Relaxed structures: Zr2Ga

One point defect at a time was put into Zr2Ga: Ga vacancy; Zr vacancy; Ga-on-Zr antisite. The perfect cell has 24 atoms. Its lattice was held, and the atoms relaxed.

Zr2Ga (I4/mcm), relaxed in PBE (VASP):
{"group": "I4/mcm", "cell": {"a": 6.719, "c": 5.448}, "sites": [["Ga", "4a", 0, 0, 0.25], ["Zr", "8h", 0.1537, 0.3463, 0]]}

A neutral Ga vacancy in Zr2Ga (I4/mcm), 24-atom cell, relaxed in PBE (VASP):
{"group": "I422", "cell": {"a": 9.502, "c": 10.895}, "sites": [["Ga", "2a", 0, 0, 0], ["Ga", "4c", 0, 0.5, 0], ["Ga", "4d", 0, 0.5, 0.25], ["Ga", "4e", 0, 0, 0.246], ["Zr", "16k", 0.0933, 0.2484, 0.374], ["Zr", "16k", 0.0984, 0.2508, 0.8742]]}

A neutral Zr vacancy in Zr2Ga (I4/mcm), 24-atom cell, relaxed in PBE (VASP):
{"group": "Imm2", "cell": {"a": 9.502, "b": 10.895, "c": 9.502}, "sites": [["Ga", "8e", 0.2368, 0.1213, 0.2451], ["Ga", "8e", 0.2375, 0.121, 0.7643], ["Zr", "2a", 0, 0, 0.0584], ["Zr", "2b", 0, 0.5, 0.1679], ["Zr", "2b", 0, 0.5, 0.8393], ["Zr", "4c", 0.1487, 0.5, 0.5054], ["Zr", "4c", 0.1521, 0, 0.5012], ["Zr", "4d", 0, 0.253, 0.6615], ["Zr", "4d", 0, 0.2547, 0.3469], ["Zr", "8e", 0.1618, 0.2677, 0.0052]]}

A neutral Ga-on-Zr antisite in Zr2Ga (I4/mcm), 24-atom cell, relaxed in PBE (VASP):
{"group": "Imm2", "cell": {"a": 9.502, "b": 10.895, "c": 9.502}, "sites": [["Ga", "2a", 0, 0, 0.8427], ["Ga", "8e", 0.2447, 0.374, 0.247], ["Ga", "8e", 0.2473, 0.1244, 0.2489], ["Zr", "2a", 0, 0, 0.1568], ["Zr", "2b", 0, 0.5, 0.1559], ["Zr", "2b", 0, 0.5, 0.8428], ["Zr", "4c", 0.1545, 0.5, 0.5008], ["Zr", "4c", 0.1573, 0, 0.5], ["Zr", "4d", 0, 0.2498, 0.3545], ["Zr", "4d", 0, 0.2504, 0.6586], ["Zr", "8e", 0.1553, 0.2509, 0.9975]]}
